Tetragonal Mg2HfSnO6 from first principles

Mg2HfSnO6 was derived from Sr2HfTiO6 (Amm2; itself made from BaTiO3 by substitution) by replacing Ti by Sn, then replacing Sr by Mg.

The geometry is from PBEsol (Quantum ESPRESSO, 80 Ry cutoff) under symmetry constraints. Single-point runs followed with the hybrid HSE06@PBE (GPAW) and r2SCAN (VASP). Values from the machine-learned potential SevenNet-0 follow a separate relaxation.

Computing times, on virtual CPUs of a shared server
Method | k-points | One run
PBEsol (Quantum ESPRESSO) | 3×7×7 | 3.4 min on 2 CPUs
r2SCAN (VASP) | 3×7×7 | not given
HSE06@PBE (GPAW) | 2×4×4 | not given
SevenNet-0 | n/a | under 1 s on 1 CPU
One run is the wall time to compute the 10-atom cell from scratch, at fixed geometry with those k-points, plus any analysis of its bands, orbitals and charges, which differs between methods.

A machine-learned potential finds that this structure, once disturbed, distorts and gains at least 490 meV per atom.

data_Mg2HfSnO6
_symmetry_space_group_name_H-M 'P4/mmm'
_symmetry_Int_Tables_number 123
_cell_length_a 4.024
_cell_length_b 4.024
_cell_length_c 7.983
_cell_angle_alpha 90
_cell_angle_beta 90
_cell_angle_gamma 90
loop_
_atom_site_label
_atom_site_fract_x
_atom_site_fract_y
_atom_site_fract_z
O1 0 0.5 0
O2 0 0 0.2482
O3 0 0.5 0.5
Sn1 0 0 0
Mg1 0.5 0.5 0.2457
Hf1 0 0 0.5

Hf has 6 O at 2.01 Å; Sn has 6 O at 1.98 to 2.01 Å.

Property | Method and value
Band gap (eV) | PBEsol gives 0.83, HSE06@PBE gives 2.24, r2SCAN gives 1.49
Formation energy (eV/atom) | PBEsol gives −2.102, SevenNet-0 gives −2.087
Volume per atom (Å³) | PBEsol gives 12.93, SevenNet-0 gives 13.23
Harmonic-mean electron mass (m_e) | PBEsol gives 0.250

In PBEsol the gap is indirect.

At 0 K, SevenNet-0 finds it unstable, with imaginary vibration at the zone centre (down to 240i cm⁻¹).